Ti6TeS (Amm2)

Ti6TeS was built from Ti3S (Cmcm) by making a 1 + 1 superlattice of S and Te (001) planes.

Structure relaxed by r2SCAN in our DFT code. Relaxed separately: the hybrid HSE06 (our DFT code), PBEsol (our DFT code) and the machine-learned potential PET-OMAD-S.

Computing times, on virtual CPUs of a shared AMD EPYC server
Method | k-points | One run
r2SCAN (our DFT code) | 11×11×5 | 2.5 min on 1 CPU
r2SCAN (VASP) | 11×11×5 | not given
PBEsol (our DFT code) | 11×11×5 | 78 s on 1 CPU
MS-B86bl (VASP) | 11×11×5 | not given
r2SCAN+SOC (our DFT code) | 11×11×5 | 2.1 min on 4 CPUs
HSE06 (our DFT code) | 10×10×5 | 2 min on 8 CPUs
PET-OMAD-S | n/a | under 1 s on 1 CPU
One run is the wall time to compute the 8-atom cell from scratch, at fixed geometry with those k-points, plus any analysis of its bands, orbitals and charges, which differs between methods.

The formation energy's elemental references include the S8 molecule. HSE06 tends to make a metal's bands too wide and its moments too large, so a GGA is often nearer to measurement. The density of states is a broadened average over interpolated bands, and can be 20% or more from the value at the Fermi level itself.

{"space_group": "Amm2 (No. 38)", "abc_angstrom": [8.062, 3.436, 9.685], "angles": [90, 90, 90], "sites": [["Te", "2b", 0.5, 0, 0.7653], ["S", "2a", 0, 0, 0.2309], ["Ti", "2b", 0.5, 0, 0.049], ["Ti", "2a", 0, 0, 0.9428], ["Ti", "4c", 0.2709, 0, 0.3679], ["Ti", "4c", 0.1922, 0, 0.638]]}

Property | Method and value
Formation energy (eV/atom) | r2SCAN gives −0.622, HSE06 gives −0.626, PBEsol gives −0.631, PET-OMAD-S gives −0.646
Volume per atom (Å³) | r2SCAN gives 16.77, HSE06 gives 16.52, PBEsol gives 16.28, PET-OMAD-S gives 16.35
Bulk modulus (GPa) | PET-OMAD-S gives 127
Density of states within 0.4 eV of E_F (states/eV per atom) | r2SCAN gives 0.82, HSE06 gives 0.52, PBEsol gives 0.91

It has no band gap in r2SCAN, and the states at the Fermi level are mainly Ti d. It has none in HSE06 either.

At 0 K, PET-OMAD-S finds no imaginary vibration in a supercell of 64 atoms.